Crystal record: GeSnPCl (R3m)

This crystal was modelled from PbSnPCl (R3m; itself made from PbSnS2 by substitution) by replacing Pb by Ge.

How was it computed?
Quantum ESPRESSO relaxed the cell in PBEsol, with GBRV 1.5 ultrasoft PBEsol pseudopotentials, cutoffs of 60 Ry for the orbitals and 480 Ry for the density, and Gaussian smearing of 0.1 eV. A copy was also relaxed with the machine-learned potential PET-OMat-S.

Computing times, on virtual CPUs of a shared server
Method | k-points | One run
PBEsol (Quantum ESPRESSO) | 10×10×10 | 82 s on 6 CPUs
revTPSS (VASP) | 10×10×10 | not given
PET-OMat-S | n/a | under 1 s on 1 CPU
One run is the wall time to compute the 4-atom cell from scratch, at fixed geometry with those k-points, plus any analysis of its bands, orbitals and charges, which differs between methods.

The density of states is a broadened average over interpolated bands, and can be 20% or more from the value at the Fermi level itself. The formation energy's elemental references include orthorhombic P.

Where are the atoms?
Trigonal, R3m (No. 160, hexagonal axes), with a = 3.916 Å, c = 20.430 Å
P 3a (0, 0, 0.7428)
Cl 3a (0, 0, 0.2511)
Sn 3a (0, 0, 0.4901)
Ge 3a (0, 0, 0.0160)

What does the calculation predict?
Property | PBEsol | PET-OMat-S
Formation energy (eV/atom) | −0.277 | −0.316
Volume per atom (Å³) | 22.61 | 25.57
Bulk modulus (GPa) | n/a | 19
Density of states at E_F (states/eV per atom) | 0.09 | n/a
Shear modulus (GPa) | n/a | 10
Highest phonon at Γ (cm⁻¹) | n/a | 254

It has no band gap in PBEsol. Local-orbital PBEsol in the program CP2K disagrees on the bulk modulus, giving 48 GPa. Local-orbital RPBE in the program SIESTA has no result, as its relaxation didn't settle in 14 steps.

What is known of its stability?
At 0 K, local-orbital PBEsol in the program CP2K finds no imaginary vibration at the zone centre.